Sc5Pd4Zn (P4/mmm)

The starting structure is a calculated one from the Alexandria database (agm003645085).

How was it computed?
We optimised the atoms and lattice with plane-wave r2SCAN in our DFT code, keeping the symmetry. We then ran the hybrid HSE06 (our DFT code) on the result. For comparison we relaxed it with PBEsol (our DFT code) and the machine-learned potential PET-MAD-S 1.6.

Computing times, on virtual CPUs of a shared AMD EPYC server
Method | k-points | One run
r2SCAN (our DFT code) | 11×11×2 | 64 s on 1 CPU
r2SCAN (VASP) | 11×11×2 | not given
PBEsol (our DFT code) | 11×11×2 | 37 s on 1 CPU
r2SCAN+rVV10 (our DFT code) | 11×11×2 | 54 s on 1 CPU
HSE06 (our DFT code) | 10×10×2 | 42 s on 8 CPUs
PET-MAD-S 1.6 | n/a | under 1 s on 1 CPU
One run is the wall time to compute the 10-atom cell from scratch, at fixed geometry with those k-points, plus any analysis of its bands, orbitals and charges, which differs between methods.

HSE06 tends to make a metal's bands too wide and its moments too large, so a GGA is often nearer to measurement. The density of states is a broadened average over interpolated bands, and can be 20% or more from the value at the Fermi level itself.

What does the calculation predict?
Formation energy (eV/atom): r2SCAN gives −0.834, PBEsol gives −0.796, PET-MAD-S 1.6 gives −0.826
Volume per atom (Å³): r2SCAN gives 17.98, PBEsol gives 17.52, PET-MAD-S 1.6 gives 17.99
Bulk modulus (GPa): PBEsol gives 113, PET-MAD-S 1.6 gives 93
Density of states at E_F (states/eV per atom): r2SCAN gives 0.65, HSE06 gives 0.52, PBEsol gives 0.74
Highest phonon at Γ (cm⁻¹): PBEsol gives 248, PET-MAD-S 1.6 gives 248

It has no band gap in r2SCAN. It has none in HSE06 either.

What is known of its stability?
At 0 K, PBEsol finds no imaginary vibration at the zone centre.

Where are the atoms?
The crystal is tetragonal (P4/mmm). Its primitive cell in POSCAR format:
Sc5Pd4Zn
1.0
3.2931 0 0
0 3.2931 0
0 0 16.5772
Sc Zn Pd
5 1 4
Direct
0 0 0
0 0 0.1992
0 0 0.8008
0 0 0.3976
0 0 0.6024
0.5 0.5 0.5
0.5 0.5 0.1001
0.5 0.5 0.8999
0.5 0.5 0.3
0.5 0.5 0.7